Relaxed structures: PtGeSb2Te5

The amount of Sn in PtGeSb2Te5 was varied, by putting it in place of one Sb atom (site 1 of 2) in cells of 36 and 18 atoms. In each cell the atoms and the lattice relaxed.

Sn substituting for Sb (site 1 of 2) in PtGeSb2Te5 (P3m1), 12.5% Sn, relaxed in rev-vdW-DF2 (VASP):
{"group": "P3m1", "cell": {"a": 8.332, "c": 16.926}, "sites": [["Ge", "1b", "1/3", "2/3", 0.9022], ["Ge", "3d", 0.331, 0.1655, 0.9051], ["Pt", "1c", "2/3", "1/3", 0.1007], ["Pt", "3d", 0.166, 0.332, 0.102], ["Sb", "1a", 0, 0, 0.6766], ["Sb", "3d", 0.0003, 0.5001, 0.3121], ["Sb", "3d", 0.5027, 0.0053, 0.6805], ["Sn", "1a", 0, 0, 0.3136], ["Te", "1a", 0, 0, 0.0194], ["Te", "1b", "1/3", "2/3", 0.1843], ["Te", "1b", "1/3", "2/3", 0.5809], ["Te", "1c", "2/3", "1/3", 0.421], ["Te", "1c", "2/3", "1/3", 0.8133], ["Te", "3d", 0.0013, 0.5006, 0.0193], ["Te", "3d", 0.1666, 0.3332, 0.8085], ["Te", "3d", 0.167, 0.3341, 0.4177], ["Te", "3d", 0.3332, 0.1666, 0.5696], ["Te", "3d", 0.3366, 0.1683, 0.1811]]}

Sn substituting for Sb (site 1 of 2) in PtGeSb2Te5 (P3m1), 25% Sn, relaxed in rev-vdW-DF2 (VASP):
18
Lattice="2.089 -3.6182 0 -4.1779 0 0 0 0 -33.6802" pbc="T T T"
Ge 0 -2.412 -32.02
Te -2.089 -1.206 -30.446
Sb 0 0 -28.22
Te 0 -2.412 -26.405
Te -2.089 -1.206 -23.916
Sb 0 0 -22.082
Te 0 -2.412 -19.963
Pt -2.089 -1.206 -18.565
Te 0 0 -17.192
Ge 0 -2.412 -15.315
Te -2.089 -1.206 -13.692
Sb 0 0 -11.528
Te 0 -2.412 -9.757
Te -2.089 -1.206 -6.966
Sn 0 0 -5.264
Te 0 -2.412 -2.991
Pt -2.089 -1.206 -1.684
Te 0 0 -0.275
